Relaxed structures: BaC2

In BaC2, every Ba atom was replaced by Ca or Sr. Each began in the structure of BaC2, and the atoms and the lattice relaxed within its symmetry.

BaC2 (C2/c), relaxed in HSE06:
{"group": "C2/c", "cell": {"a": 7.571, "b": 4.77, "c": 8.194, "beta": 109.23}, "sites": [["Ba", "4e", 0, 0.1888, 0.25], ["C", "8f", 0.235, 0.349, 0.9471]]}

CaC2 (C2/c), relaxed in HSE06:
{"group": "C2/c", "cell": {"a": 6.62, "b": 4.181, "c": 7.298, "beta": 106.51}, "sites": [["C", "8f", 0.2157, 0.36, 0.4418], ["Ca", "4e", 0, 0.1808, 0.75]]}

SrC2 (C2/c), relaxed in HSE06:
{"group": "C2/c", "cell": {"a": 7.047, "b": 4.468, "c": 7.683, "beta": 107.25}, "sites": [["C", "8f", 0.2212, 0.355, 0.4448], ["Sr", "4e", 0, 0.1826, 0.75]]}

SrC2 (C2/c), held on the lattice of BaC2, relaxed in HSE06:
{"group": "C2/c", "cell": {"a": 7.567, "b": 4.787, "c": 8.167, "beta": 109.2}, "sites": [["C", "8f", 0.2307, 0.3501, 0.9474], ["Sr", "4e", 0, 0.2116, 0.25]]}

SrC2 (C2/c), held on the lattice of BaC2, relaxed in PBEsol:
{"group": "C2/c", "cell": {"a": 7.556, "b": 4.715, "c": 8.136, "beta": 111.08}, "sites": [["C", "8f", 0.2408, 0.3503, 0.9459], ["Sr", "4e", 0, 0.1974, 0.25]]}

SrC2 (C2/c), held on the lattice of BaC2, relaxed in r2SCAN:
{"group": "C2/c", "cell": {"a": 7.57, "b": 4.775, "c": 8.19, "beta": 108.69}, "sites": [["C", "8f", 0.2315, 0.3487, 0.4462], ["Sr", "4e", 0, 0.2071, 0.75]]}
